Relaxed structures from a DFT study of Mo on Ga's site in GaAs (F-43m)

They can include metastable forms and reference structures, such as a clean host or a free molecule. Learned potentials proposed many of the starting structures, and made any amorphous part.

A periodic cell (As27Ga26Mo, charge +3), relaxed in r2SCAN:
54
Lattice="-8.502 0 8.502 0 8.502 8.502 -8.502 8.502 0" pbc="T T T"
Ga -2.892 2.906 0.082
Ga -5.628 5.637 0.064
Ga -5.655 2.859 2.84
Ga -2.875 0.063 2.877
Ga -0.072 2.892 2.884
Ga -8.448 5.634 2.871
Ga -2.852 5.674 2.851
Ga -5.627 8.462 2.878
As -4.244 4.245 4.254
As -7.088 7.087 4.27
As -9.906 9.9 4.272
Ga -5.619 0.068 5.62
Ga -8.425 2.903 5.613
Ga -0.063 5.631 5.624
Ga -5.655 5.666 5.646
Ga -2.89 8.454 5.619
Ga -2.833 2.842 5.656
Ga -11.325 5.691 5.683
Ga -8.496 8.495 5.692
Ga -5.696 11.337 5.691
As -7.088 4.284 7.093
As -9.915 7.088 7.09
As -4.276 7.085 7.09
As -12.725 9.905 7.09
As -7.087 9.914 7.088
As -9.91 12.723 7.092
Ga -5.618 2.888 8.424
Ga -2.88 5.623 8.436
Ga -8.501 5.697 8.505
Ga -11.312 8.501 8.507
Ga -5.692 8.498 8.498
Ga -8.5 11.311 8.503
Mo -8.479 16.924 8.523
As -9.911 4.286 9.917
As -12.731 7.093 9.919
As -7.088 7.091 9.918
As -15.639 9.91 9.858
As -9.917 9.918 9.918
As -4.274 9.903 9.913
As -12.764 12.748 9.937
As -7.091 12.725 9.914
As -9.957 15.57 9.931
Ga -5.682 5.686 11.32
Ga -8.505 8.505 11.312
Ga -11.319 11.336 11.312
As -9.914 7.095 12.732
As -7.089 9.907 12.73
As -15.567 12.753 12.747
As -12.755 9.982 12.756
As -9.948 12.75 12.76
As -12.753 15.569 12.751
As -12.749 12.752 15.564
As -15.563 15.58 15.557
As -9.831 9.865 15.688

A periodic cell (As27Ga26Mo, charge -1), relaxed in r2SCAN:
54
Lattice="-8.502 0 8.502 0 8.502 8.502 -8.502 8.502 0" pbc="T T T"
Ga -5.656 2.833 2.83
As -4.241 4.259 4.245
As -7.071 7.093 4.241
As -9.912 9.928 4.236
Ga -2.825 2.835 5.657
Ga -11.336 5.683 5.656
Ga -5.662 5.68 5.662
Ga -8.493 8.513 5.65
As -7.076 4.264 7.073
As -9.911 7.098 7.076
As -4.241 7.093 7.074
As -12.749 9.931 7.074
As -7.075 9.926 7.077
As -9.914 12.754 7.072
Mo -8.494 0.003 8.494
Ga -5.66 2.845 8.502
Ga -8.497 5.675 8.494
Ga -11.338 8.514 8.492
Ga -5.651 8.513 8.495
Ga -8.493 11.349 8.494
Ga -11.319 14.178 8.498
As -9.914 4.261 9.914
As -12.743 7.093 9.917
As -7.079 7.099 9.91
As -15.585 9.923 9.905
As -9.911 9.927 9.912
As -4.236 9.927 9.916
As -12.748 12.769 9.906
As -7.068 12.752 9.919
As -9.881 15.596 9.886
Ga -11.325 5.679 11.328
Ga -5.658 5.683 11.33
Ga -14.157 8.527 11.33
Ga -8.495 8.514 11.339
Ga -16.984 11.346 11.329
Ga -11.328 11.358 11.322
Ga -8.5 14.174 11.324
Ga -11.312 16.987 11.316
As -9.917 7.095 12.749
As -12.746 9.952 12.74
As -15.579 12.766 12.744
As -9.915 12.769 12.744
As -12.748 15.613 12.745
As -7.074 9.93 12.754
Ga -11.339 8.53 14.154
Ga -8.51 11.35 14.159
Ga -14.165 11.353 14.161
Ga -16.988 14.177 14.167
Ga -14.177 16.99 14.179
As -9.91 9.926 15.58
As -12.745 12.764 15.578
As -15.604 15.595 15.609
Ga -11.332 11.345 16.985
Ga -14.164 14.174 16.991

A periodic cell (As27Ga26Mo, charge -1, atomic moments summing to 1.6 μB), relaxed in r2SCAN:
54
Lattice="-8.502 0 8.502 0 8.502 8.502 -8.502 8.502 0" pbc="T T T"
Ga -5.624 8.495 2.88
Ga -8.491 11.333 2.854
As -9.921 9.913 4.248
As -4.25 4.244 4.253
As -7.075 7.077 4.257
Ga -2.874 8.49 5.628
Ga -5.673 5.654 5.679
Ga -8.496 8.503 5.663
Ga -11.338 11.322 5.667
Ga -8.498 14.181 5.684
As -7.089 4.228 7.089
As -9.916 7.085 7.086
As -4.25 7.076 7.084
As -12.76 9.913 7.082
As -7.08 9.921 7.087
As -9.924 12.748 7.078
Mo -8.51 0.148 8.494
Ga -8.503 5.658 8.501
Ga -11.342 8.503 8.504
Ga -5.66 8.502 8.502
Ga -14.157 11.325 8.52
Ga -8.498 11.347 8.505
Ga -2.856 11.333 8.482
Ga -11.313 14.18 8.514
Ga -5.685 14.18 8.493
As -9.836 15.612 9.848
As -9.917 4.229 9.914
As -12.751 7.078 9.924
As -7.087 7.084 9.918
As -9.918 9.921 9.92
As -4.24 9.912 9.925
As -7.072 12.749 9.932
As -12.749 12.763 9.923
As -15.519 9.897 10.002
Ga -11.331 5.656 11.326
Ga -8.504 8.504 11.342
Ga -11.336 11.343 11.339
Ga -5.664 11.319 11.34
Ga -14.164 14.174 11.342
Ga -8.504 14.181 11.322
Ga -11.298 16.957 11.305
As -9.924 7.076 12.749
As -9.925 12.773 12.743
As -12.748 9.937 12.757
As -7.081 9.913 12.762
As -15.583 12.765 12.76
As -12.753 15.607 12.752
Ga -8.518 11.342 14.14
Ga -14.165 11.343 14.17
Ga -11.343 14.176 14.162
Ga -14.203 16.956 14.204
As -10.001 9.93 15.49
As -12.757 12.77 15.582
As -15.661 15.61 15.666

A periodic cell (As27Ga26Mo, charge -3), relaxed in r2SCAN:
54
Lattice="-8.502 0 8.502 0 8.502 8.502 -8.502 8.502 0" pbc="T T T"
As -7.058 7.078 4.238
As -9.908 9.923 4.243
As -4.233 4.239 4.254
Ga -2.852 8.444 5.63
Ga -8.48 8.501 5.648
Ga -5.664 5.653 5.682
Ga -11.313 11.324 5.682
As -7.069 4.214 7.085
As -9.906 7.082 7.082
As -4.228 7.051 7.094
As -12.754 9.921 7.081
As -7.062 9.925 7.08
As -9.907 12.761 7.08
Mo -8.625 0.248 8.377
Ga -8.49 5.645 8.493
Ga -11.34 8.503 8.504
Ga -5.638 8.502 8.492
Ga -8.479 11.362 8.507
Ga -14.169 11.287 8.57
Ga -11.249 14.206 8.57
As -9.742 15.716 9.78
As -9.9 4.219 9.918
As -12.751 7.081 9.925
As -7.072 7.082 9.915
As -15.606 9.807 9.895
As -9.907 9.924 9.922
As -4.221 9.916 9.918
As -12.74 12.765 9.912
As -7.054 12.772 9.932
Ga -11.31 5.654 11.321
Ga -14.154 8.546 11.337
Ga -8.494 8.504 11.348
Ga -16.926 11.29 11.329
Ga -5.656 11.316 11.328
Ga -8.529 14.228 11.278
Ga -11.252 16.941 11.28
Ga -11.335 11.349 11.354
Ga -14.138 14.165 11.352
As -12.738 9.915 12.748
As -9.919 12.806 12.716
As -12.748 15.641 12.744
As -9.893 7.051 12.755
As -7.068 9.919 12.762
As -15.572 12.763 12.752
Ga -8.521 11.365 14.113
Ga -11.348 14.178 14.145
Ga -14.13 11.349 14.154
Ga -16.921 14.205 14.235
Ga -14.218 16.939 14.236
As -10.088 10.023 15.39
As -12.771 12.805 15.58
As -15.725 15.721 15.748
Ga -11.368 11.361 16.967
Ga -14.218 14.234 16.957

A periodic cell (As27Ga26Mo, charge -2, atomic moments summing to 0.7 μB), relaxed in r2SCAN:
54
Lattice="-8.502 0 8.502 0 8.502 8.502 -8.502 8.502 0" pbc="T T T"
As -4.239 4.249 4.246
As -7.069 7.082 4.239
As -9.909 9.925 4.238
Ga -8.487 8.508 5.649
Ga -5.664 5.666 5.67
Ga -11.325 11.326 5.666
As -7.075 4.235 7.076
As -9.907 7.089 7.08
As -4.231 7.075 7.079
As -12.754 9.924 7.08
As -7.067 9.925 7.077
As -9.913 12.751 7.073
Mo -8.53 0.136 8.463
Ga -8.492 5.657 8.494
Ga -11.338 8.508 8.499
Ga -5.642 8.505 8.493
Ga -14.16 11.323 8.535
Ga -8.487 11.352 8.5
Ga -11.283 14.192 8.529
As -9.814 15.654 9.829
As -9.909 4.237 9.912
As -12.751 7.085 9.918
As -7.074 7.088 9.913
As -15.56 9.88 9.937
As -9.91 9.924 9.919
As -4.228 9.926 9.912
As -12.738 12.77 9.91
As -7.065 12.761 9.924
Ga -11.319 5.668 11.32
Ga -14.147 8.522 11.346
Ga -8.493 8.507 11.344
Ga -16.957 11.325 11.334
Ga -5.658 11.326 11.327
Ga -11.334 11.351 11.339
Ga -14.147 14.175 11.343
Ga -8.52 14.201 11.297
Ga -11.283 16.965 11.292
As -12.743 9.932 12.745
As -9.921 12.789 12.73
As -12.748 15.632 12.743
As -9.909 7.076 12.753
As -7.075 9.929 12.758
As -15.577 12.77 12.752
Ga -11.35 8.5 14.137
Ga -8.531 11.355 14.135
Ga -11.344 14.185 14.149
Ga -14.148 11.352 14.156
Ga -16.962 14.19 14.201
Ga -14.202 16.964 14.206
As -9.987 9.951 15.497
As -12.761 12.789 15.575
As -15.67 15.656 15.674
Ga -11.352 11.353 16.959
Ga -14.198 14.204 16.971

A periodic cell (As27Ga26Mo, charge -2, atomic moments summing to 2.3 μB), relaxed in r2SCAN:
54
Lattice="-8.502 0 8.502 0 8.502 8.502 -8.502 8.502 0" pbc="T T T"
As -4.242 4.248 4.243
As -7.076 7.078 4.23
As -9.906 9.923 4.223
Ga -8.489 8.507 5.645
Ga -5.665 5.673 5.668
Ga -11.335 11.311 5.654
Ga -8.481 14.171 5.689
As -7.077 4.241 7.078
As -9.911 7.091 7.075
As -4.226 7.08 7.077
As -12.77 9.922 7.081
As -7.067 9.923 7.072
As -9.922 12.739 7.065
Mo -8.494 0.162 8.494
Ga -8.493 5.665 8.493
Ga -11.345 8.507 8.495
Ga -5.641 8.506 8.493
Ga -8.491 11.345 8.496
Ga -14.145 11.357 8.529
Ga -11.291 14.172 8.514
As -9.802 15.593 9.806
As -9.91 4.242 9.909
As -12.762 7.08 9.908
As -7.074 7.092 9.914
As -9.916 9.921 9.918
As -4.216 9.92 9.911
As -7.064 12.744 9.926
As -12.736 12.787 9.924
As -15.513 9.979 9.992
Ga -11.324 5.673 11.317
Ga -14.154 8.524 11.339
Ga -8.495 8.508 11.345
Ga -11.339 11.349 11.339
Ga -5.652 11.312 11.332
Ga -14.143 14.188 11.348
Ga -8.515 14.173 11.297
Ga -11.259 16.938 11.268
Ga -16.966 11.363 11.352
As -12.748 9.931 12.741
As -9.927 12.787 12.736
As -12.745 15.649 12.745
As -9.914 7.08 12.755
As -7.078 9.924 12.768
As -15.565 12.789 12.755
Ga -11.342 8.529 14.145
Ga -14.149 11.35 14.149
Ga -8.528 11.361 14.14
Ga -11.349 14.187 14.143
Ga -14.228 16.939 14.226
As -9.983 9.98 15.498
As -12.753 12.786 15.566
As -15.694 15.591 15.68
Ga -11.346 11.356 16.961
Ga -14.2 14.174 16.971

A periodic cell (As27Ga26Mo, atomic moments summing to 0.9 μB), relaxed in r2SCAN:
54
Lattice="-8.502 0 8.502 0 8.502 8.502 -8.502 8.502 0" pbc="T T T"
Ga -2.843 0.012 2.839
Ga -5.668 2.84 2.838
Ga -0.023 2.858 2.846
Ga -8.483 5.662 2.843
As -4.251 4.258 4.25
As -7.079 7.097 4.252
As -9.921 9.925 4.253
Ga -8.488 2.857 5.649
Ga -5.663 0.011 5.659
Ga -2.84 2.839 5.662
Ga -11.333 5.68 5.666
Ga -5.669 5.676 5.663
Ga -0.028 5.662 5.651
Ga -8.501 8.511 5.665
Ga -5.675 11.347 5.674
As -7.085 4.266 7.082
As -9.916 7.095 7.084
As -4.261 7.095 7.078
As -12.754 9.926 7.083
As -7.086 9.925 7.087
As -9.926 12.751 7.081
Ga -11.336 2.84 8.504
Ga -5.676 2.84 8.493
Ga -14.149 5.655 8.505
Ga -8.505 5.677 8.5
Ga -2.857 5.659 8.49
Ga -11.339 8.51 8.497
Ga -5.668 8.511 8.503
Ga -8.503 11.344 8.5
Mo -8.499 16.963 8.499
As -9.926 4.266 9.918
As -12.75 7.096 9.919
As -7.09 7.096 9.916
As -15.611 9.924 9.922
As -9.92 9.926 9.913
As -4.255 9.929 9.921
As -12.77 12.753 9.917
As -7.079 12.752 9.918
As -9.938 15.57 9.921
Ga -11.343 5.679 11.334
Ga -5.677 5.678 11.33
Ga -14.16 8.518 11.343
Ga -8.507 8.511 11.333
Ga -11.337 11.348 11.322
As -9.929 7.098 12.747
As -7.086 9.923 12.748
As -12.755 9.954 12.749
As -9.927 12.76 12.746
As -12.756 15.59 12.749
As -15.586 12.759 12.754
Ga -11.354 8.519 14.158
As -9.903 9.924 15.581
As -12.739 12.751 15.579
As -15.573 15.564 15.577

A periodic cell (As27Ga26Mo, atomic moments summing to 2.4 μB), relaxed in r2SCAN:
54
Lattice="-8.502 0 8.502 0 8.502 8.502 -8.502 8.502 0" pbc="T T T"
Ga -2.842 0.024 2.843
Ga -5.67 2.841 2.831
Ga -2.825 5.651 2.828
Ga -8.495 11.331 2.846
Ga -8.493 5.671 2.853
Ga -5.615 8.488 2.888
As -4.25 4.248 4.252
As -7.075 7.083 4.266
As -9.914 9.921 4.263
Ga -2.882 8.49 5.618
Ga -5.661 0.024 5.659
Ga -2.832 2.842 5.671
Ga -11.331 5.67 5.673
Ga -5.675 5.651 5.676
Ga -8.496 8.502 5.675
As -7.093 4.229 7.088
As -9.914 7.085 7.091
As -4.263 7.084 7.076
As -12.742 9.92 7.089
As -7.085 9.928 7.089
As -9.918 12.762 7.085
Mo -8.507 0.06 8.499
Ga -14.152 5.671 8.515
Ga -8.503 5.657 8.501
Ga -2.845 5.675 8.491
Ga -11.33 8.502 8.508
Ga -5.673 8.502 8.497
Ga -14.163 11.329 8.506
Ga -8.5 11.349 8.504
Ga -2.848 11.335 8.491
As -9.913 4.229 9.914
As -12.737 7.083 9.931
As -7.09 7.085 9.913
As -9.916 9.928 9.918
As -4.258 9.922 9.915
As -12.755 12.754 9.922
As -7.082 12.764 9.923
As -9.919 15.582 9.932
As -15.516 9.883 9.993
Ga -5.673 5.671 11.33
Ga -8.507 8.502 11.33
Ga -11.334 11.341 11.335
As -9.926 7.083 12.741
As -7.089 9.922 12.743
As -12.75 9.945 12.755
As -15.58 12.755 12.754
As -9.927 12.758 12.752
As -12.753 15.585 12.754
Ga -8.509 5.675 14.158
Ga -14.168 11.341 14.174
Ga -8.515 11.336 14.15
As -9.998 9.909 15.503
As -12.751 12.758 15.583
As -15.573 15.584 15.59

A periodic cell (As64Ga63Mo, charge +1, atomic moments summing to 1.7 μB), relaxed in r2SCAN:
128
Lattice="-11.336 0 11.336 0 11.336 11.336 -11.336 11.336 0" pbc="T T T"
Ga -2.849 2.851 0.025
Ga -5.667 5.665 0.014
Ga -8.476 8.479 0.025
Ga -5.673 2.841 2.841
Ga -0.024 2.853 2.849
Ga -8.497 5.666 2.84
Ga -2.84 5.675 2.84
Ga -5.664 8.498 2.839
Ga -2.859 0.031 2.858
Ga -11.314 8.479 2.86
Ga -8.485 11.321 2.851
As -4.252 4.253 4.252
As -7.084 7.086 4.252
As -9.917 9.922 4.261
As -12.751 12.754 4.263
Ga -5.668 0.011 5.668
Ga -8.496 2.84 5.664
Ga -2.84 2.84 5.672
Ga -11.324 5.665 5.669
Ga -5.668 5.67 5.668
Ga -0.013 5.666 5.667
Ga -14.168 8.503 5.676
Ga -8.498 8.498 5.671
Ga -2.839 8.498 5.664
Ga -11.335 11.335 5.681
Ga -5.668 11.326 5.668
Ga -8.504 14.169 5.67
As -7.084 4.253 7.084
As -9.92 7.088 7.087
As -4.252 7.086 7.083
As -12.753 9.919 7.089
As -7.089 9.919 7.088
As -15.585 12.753 7.086
As -9.917 12.756 7.088
As -12.756 15.584 7.087
Ga -8.478 0.031 8.477
Ga -5.663 2.84 8.495
Ga -11.314 2.85 8.488
Ga -14.167 5.67 8.505
Ga -8.497 5.675 8.495
Ga -2.839 5.666 8.495
Ga -16.996 8.503 8.504
Ga -11.334 8.505 8.504
Ga -5.673 8.497 8.496
Ga -0.025 8.479 8.475
Ga -14.168 11.338 8.503
Ga -8.505 11.335 8.504
Ga -2.85 11.322 8.487
Ga -11.338 14.168 8.503
Ga -5.67 14.168 8.505
Ga -8.502 16.997 8.503
As -9.92 4.264 9.918
As -12.754 7.089 9.918
As -7.088 7.088 9.919
As -15.583 9.919 9.918
As -9.92 9.922 9.92
As -4.263 9.923 9.916
As -18.407 12.754 9.92
As -12.753 12.754 9.919
As -7.089 12.756 9.917
As -15.584 15.584 9.916
As -9.917 15.584 9.917
As -12.752 18.409 9.919
Ga -8.486 2.853 11.308
Ga -11.336 5.682 11.336
Ga -5.669 5.665 11.322
Ga -14.167 8.505 11.337
Ga -8.505 8.505 11.334
Ga -2.861 8.479 11.308
Ga -16.99 11.335 11.337
Ga -11.336 11.338 11.336
Ga -5.682 11.336 11.335
Ga -14.168 14.168 11.334
Ga -8.504 14.168 11.338
Ga -11.336 16.99 11.336
Mo -11.331 22.63 11.341
As -21.261 12.754 12.745
As -12.753 4.265 12.753
As -15.584 7.088 12.753
As -9.918 7.089 12.754
As -18.409 9.922 12.755
As -12.752 9.921 12.752
As -7.089 9.92 12.753
As -15.584 12.756 12.755
As -9.919 12.754 12.753
As -4.264 12.755 12.752
As -18.42 15.589 12.754
As -12.755 15.584 12.755
As -7.088 15.584 12.756
As -15.594 18.414 12.758
As -9.92 18.41 12.753
As -12.777 21.237 12.773
Ga -8.505 5.671 14.166
Ga -11.338 8.505 14.167
Ga -5.677 8.503 14.167
Ga -14.168 11.335 14.168
Ga -8.504 11.338 14.168
Ga -17.001 14.169 14.167
Ga -11.334 14.168 14.168
Ga -14.17 16.997 14.169
As -12.752 7.088 15.585
As -15.583 9.919 15.584
As -9.919 9.92 15.583
As -18.418 12.759 15.59
As -12.755 12.756 15.584
As -7.086 12.753 15.586
As -21.253 15.589 15.588
As -15.589 15.586 15.59
As -9.916 15.584 15.584
As -18.422 18.419 15.586
As -12.759 18.414 15.594
As -15.592 21.248 15.591
Ga -8.505 8.503 16.995
Ga -11.338 11.336 16.991
Ga -14.168 14.168 17.002
Ga -17.004 17.005 17.004
As -12.755 9.923 18.411
As -15.589 12.758 18.419
As -9.922 12.755 18.409
As -18.418 15.586 18.419
As -12.755 15.588 18.42
As -21.249 18.414 18.414
As -15.586 18.418 18.422
As -18.416 21.248 18.416
As -18.413 18.414 21.25
As -21.232 21.237 21.233
As -12.742 12.747 21.269
As -15.587 15.588 21.254

A periodic cell (As64Ga63Mo, atomic moments summing to 2.4 μB), relaxed in r2SCAN:
128
Lattice="-11.336 0 11.336 0 11.336 11.336 -11.336 11.336 0" pbc="T T T"
Ga -5.666 5.668 0
Ga -2.834 0.007 2.833
Ga -8.505 5.674 2.832
Ga -2.827 5.651 2.826
Ga -11.333 8.51 2.845
Ga -5.658 8.495 2.835
Ga -11.324 14.158 2.841
Ga -8.441 11.325 2.897
As -4.252 4.247 4.251
As -7.084 7.086 4.252
As -9.909 9.917 4.262
As -12.751 12.75 4.255
Ga -5.669 0.01 5.667
Ga -11.338 5.668 5.669
Ga -5.669 5.667 5.668
Ga -0.001 5.668 5.665
Ga -14.165 8.503 5.669
Ga -8.502 8.495 5.678
Ga -2.834 8.496 5.66
Ga -11.33 11.335 5.672
Ga -5.669 11.333 5.668
Ga -14.166 14.172 5.67
As -7.085 4.247 7.084
As -9.919 7.076 7.091
As -4.252 7.086 7.084
As -12.75 9.921 7.088
As -7.083 9.918 7.083
As -15.585 12.756 7.087
As -9.916 12.758 7.086
As -12.752 15.591 7.088
Ga -2.897 11.329 8.438
Ga -8.505 0.007 8.501
Ga -8.511 5.651 8.508
Ga -2.831 5.676 8.505
Ga -17.004 8.504 8.508
Ga -11.336 8.498 8.503
Ga -5.676 8.496 8.501
Ga -14.168 11.338 8.504
Ga -8.499 11.336 8.499
Ga -17.003 14.172 8.505
Ga -11.334 14.173 8.504
As -9.928 4.226 9.923
As -12.754 7.08 9.918
As -7.093 7.077 9.916
As -15.585 9.921 9.922
As -9.918 9.921 9.916
As -4.26 9.92 9.909
As -18.418 12.75 9.921
As -12.751 12.757 9.921
As -7.086 12.759 9.915
As -15.584 15.591 9.919
As -9.921 15.595 9.921
As -12.752 18.436 9.92
Mo -11.35 0.103 11.324
Ga -11.338 5.657 11.334
Ga -5.673 5.667 11.334
Ga -19.83 8.512 11.341
Ga -14.169 8.498 11.337
Ga -8.505 8.498 11.333
Ga -2.837 8.518 11.334
Ga -17.002 11.334 11.343
Ga -11.336 11.335 11.336
Ga -5.673 11.335 11.329
Ga -19.834 14.156 11.347
Ga -14.169 14.173 11.338
Ga -8.503 14.174 11.334
Ga -2.849 14.166 11.318
Ga -11.335 17.017 11.337
As -12.748 4.226 12.745
As -7.09 9.922 12.748
As -4.255 12.751 12.748
As -15.59 18.423 12.747
As -12.725 21.271 12.742
As -15.581 7.076 12.754
As -9.922 7.08 12.75
As -18.411 9.917 12.765
As -12.756 9.921 12.754
As -21.182 12.711 12.831
As -15.587 12.758 12.756
As -9.922 12.758 12.75
As -18.42 15.586 12.758
As -12.752 15.595 12.751
As -7.088 15.592 12.752
As -9.918 18.435 12.755
Ga -8.502 5.67 14.171
Ga -11.339 8.498 14.167
Ga -5.671 8.505 14.163
Ga -14.173 11.336 14.173
Ga -8.506 11.339 14.167
Ga -17.002 14.17 14.177
Ga -11.339 14.174 14.169
Ga -5.67 14.172 14.165
Ga -14.166 17.014 14.167
As -12.755 7.077 15.58
As -15.589 9.918 15.59
As -9.924 9.921 15.582
As -18.391 12.761 15.618
As -12.758 12.759 15.586
As -7.088 12.758 15.584
As -21.25 15.586 15.59
As -15.584 15.599 15.579
As -9.921 15.592 15.585
As -18.419 18.425 15.587
As -12.749 18.422 15.591
As -15.589 21.255 15.588
Ga -8.508 8.504 17
Ga -11.343 11.336 16.998
Ga -19.83 14.171 17.007
Ga -14.181 14.173 16.999
Ga -8.508 14.172 17.001
Ga -17.005 17.005 17.003
As -12.762 9.92 18.412
As -15.619 12.762 18.389
As -9.925 12.752 18.416
As -18.428 15.599 18.426
As -12.762 15.593 18.41
As -21.26 18.424 18.419
As -15.592 18.428 18.418
As -18.421 21.255 18.419
Ga -11.338 8.517 19.834
Ga -17.008 14.173 19.829
Ga -11.355 14.168 19.818
Ga -19.841 17.015 19.842
Ga -14.175 17.006 19.833
As -12.843 12.744 21.16
As -15.595 15.592 21.248
As -18.417 18.422 21.261
As -21.269 21.272 21.282

A periodic cell (As64Ga63Mo, charge +1, atomic moments summing to 1.8 μB), relaxed in r2SCAN:
128
Lattice="-11.336 0 11.336 0 11.336 11.336 -11.336 11.336 0" pbc="T T T"
Ga -2.854 2.853 0.029
Ga -5.661 5.664 0.007
Ga -8.478 8.477 0.02
Ga -5.675 2.842 2.841
Ga -8.496 5.662 2.84
Ga -2.842 5.676 2.842
Ga -5.662 8.498 2.841
Ga -2.855 0.019 2.854
Ga -0.027 2.854 2.854
Ga -11.315 8.477 2.857
Ga -8.478 11.307 2.857
As -4.253 4.252 4.252
As -7.084 7.084 4.251
As -9.92 9.915 4.262
As -12.759 12.754 4.26
Ga -5.668 0.007 5.668
Ga -8.496 2.842 5.662
Ga -2.84 2.842 5.674
Ga -11.33 5.664 5.675
Ga -5.668 5.669 5.668
Ga -0.007 5.665 5.662
Ga -14.166 8.505 5.675
Ga -8.495 8.498 5.673
Ga -2.842 8.498 5.663
Ga -11.338 11.336 5.674
Ga -5.667 11.33 5.669
Ga -8.505 14.166 5.676
As -7.084 4.252 7.084
As -9.92 7.088 7.085
As -4.252 7.084 7.085
As -12.752 9.921 7.088
As -7.086 9.923 7.085
As -15.586 12.752 7.085
As -9.923 12.751 7.088
As -12.75 15.587 7.084
Ga -8.481 0.018 8.482
Ga -5.661 2.841 8.495
Ga -11.308 2.854 8.482
Ga -14.167 5.676 8.506
Ga -8.495 5.676 8.494
Ga -2.84 5.662 8.495
Ga -16.997 8.505 8.506
Ga -11.335 8.505 8.503
Ga -5.675 8.498 8.494
Ga -0.02 8.478 8.479
Ga -14.168 11.339 8.504
Ga -8.504 11.336 8.504
Ga -2.857 11.306 8.479
Ga -11.338 14.169 8.504
Ga -5.676 14.166 8.505
Ga -8.506 16.997 8.506
As -9.915 4.264 9.916
As -12.751 7.09 9.921
As -7.086 7.087 9.919
As -15.583 9.921 9.919
As -9.919 9.92 9.918
As -4.263 9.914 9.92
As -18.411 12.754 9.913
As -12.751 12.752 9.921
As -7.088 12.751 9.922
As -15.587 15.588 9.921
As -9.922 15.585 9.921
As -12.757 18.412 9.916
Mo -11.336 0.009 11.335
Ga -8.482 2.853 11.31
Ga -11.336 5.677 11.336
Ga -5.674 5.665 11.329
Ga -14.169 8.505 11.338
Ga -8.504 8.505 11.334
Ga -2.857 8.479 11.316
Ga -16.997 11.336 11.333
Ga -11.336 11.334 11.336
Ga -5.675 11.336 11.339
Ga -14.168 14.169 11.334
Ga -8.505 14.169 11.338
Ga -11.336 17 11.335
As -15.584 12.751 12.749
As -12.75 15.585 12.749
As -12.756 4.264 12.757
As -15.586 7.088 12.753
As -9.921 7.09 12.751
As -18.409 9.914 12.751
As -12.753 9.92 12.753
As -7.089 9.921 12.752
As -21.242 12.76 12.767
As -9.921 12.753 12.751
As -4.262 12.754 12.759
As -18.422 15.585 12.762
As -7.085 15.588 12.75
As -15.594 18.413 12.759
As -9.916 18.411 12.755
As -12.757 21.245 12.759
Ga -8.506 5.676 14.166
Ga -11.338 8.505 14.168
Ga -5.675 8.505 14.166
Ga -14.169 11.336 14.168
Ga -8.505 11.339 14.168
Ga -16.996 14.166 14.167
Ga -11.335 14.169 14.168
Ga -14.166 16.997 14.165
As -12.753 7.088 15.586
As -15.586 9.923 15.586
As -9.919 9.921 15.583
As -18.418 12.76 15.59
As -12.749 12.751 15.584
As -7.086 12.752 15.587
As -21.246 15.586 15.586
As -15.587 15.589 15.586
As -9.922 15.588 15.587
As -18.42 18.421 15.587
As -12.759 18.412 15.595
As -15.591 21.246 15.591
Ga -8.505 8.504 16.997
Ga -11.334 11.336 16.997
Ga -14.168 14.167 16.995
Ga -17.004 17.004 17.004
As -12.751 9.914 18.409
As -15.588 12.761 18.42
As -9.912 12.753 18.411
As -18.421 15.589 18.421
As -12.763 15.584 18.423
As -21.249 18.413 18.413
As -15.588 18.421 18.42
As -18.416 21.246 18.416
As -12.767 12.762 21.24
As -15.585 15.584 21.246
As -18.412 18.412 21.249
As -21.25 21.245 21.251
